Y4C2SbAs (P-6m2)

Y4C2SbAs was modelled from Sc4C2SbAs (P-6m2) by replacing Sc by Y.

How was it computed?
We optimised the atoms and lattice with plane-wave r2SCAN in our DFT code, keeping the symmetry. For comparison we relaxed it with PBEsol (our DFT code), the machine-learned potential PET-OMat-S and MS-PBEl (VASP).

Computing times, on virtual CPUs of a shared AMD EPYC server
Method | k-points | One run
r2SCAN (our DFT code) | 12×12×3 | 79 s on 1 CPU
r2SCAN (VASP) | 12×12×3 | not given
PBEsol (our DFT code) | 12×12×3 | 47 s on 1 CPU
LAK (VASP) | 12×12×3 | not given
MS-PBEl (VASP) | 12×12×3 | not given
HSE06 (our DFT code) | 10×10×3 | 1.7 min on 6 CPUs
PET-OMat-S | n/a | under 1 s on 1 CPU
One run is the wall time to compute the 8-atom cell from scratch, at fixed geometry with those k-points, plus any analysis of its bands, orbitals and charges, which differs between methods.

The formation energy's elemental references include diamond-cubic C. MS-PBEl is a meta-GGA “made simple”, meant for molecules on metals. The density of states is a broadened average over interpolated bands, and can be 20% or more from the value at the Fermi level itself.

What does the calculation predict?
Property | r2SCAN | PBEsol | PET-OMat-S | MS-PBEl
Formation energy (eV/atom) | −0.908 | −0.749 | −0.734 | −0.780
Volume per atom (Å³) | 21.31 | 20.56 | 21.28 | 21.38
Bulk modulus (GPa) | n/a | 95 | 85 | n/a
Density of states at E_F (states/eV per atom) | 0.28 | 0.31 | n/a | 0.28
Shear modulus (GPa) | n/a | 48 | 41 | n/a
Debye temperature from elasticity (K) | n/a | 348 | 323 | n/a
Highest phonon at Γ (cm⁻¹) | n/a | 486 | 462 | n/a

It has no band gap in r2SCAN, and the states at the Fermi level are mainly As p, Sb p and Y d. It has none in HSE06 either.

What is known of its stability?
At 0 K, PBEsol finds an imaginary vibration in a supercell of 256 atoms, which may only come from too few k-points.

Where are the atoms?
data_Y4C2SbAs
_symmetry_space_group_name_H-M 'P-6m2'
_symmetry_Int_Tables_number 187
_cell_length_a 3.694
_cell_length_b 3.694
_cell_length_c 14.429
_cell_angle_alpha 90
_cell_angle_beta 90
_cell_angle_gamma 120
loop_
_atom_site_label
_atom_site_fract_x
_atom_site_fract_y
_atom_site_fract_z
C1 0.3333 0.6667 0.2604
Y1 0.6667 0.3333 0.3586
Y2 0 0 0.1723
As1 0 0 0.5
Sb1 0.6667 0.3333 0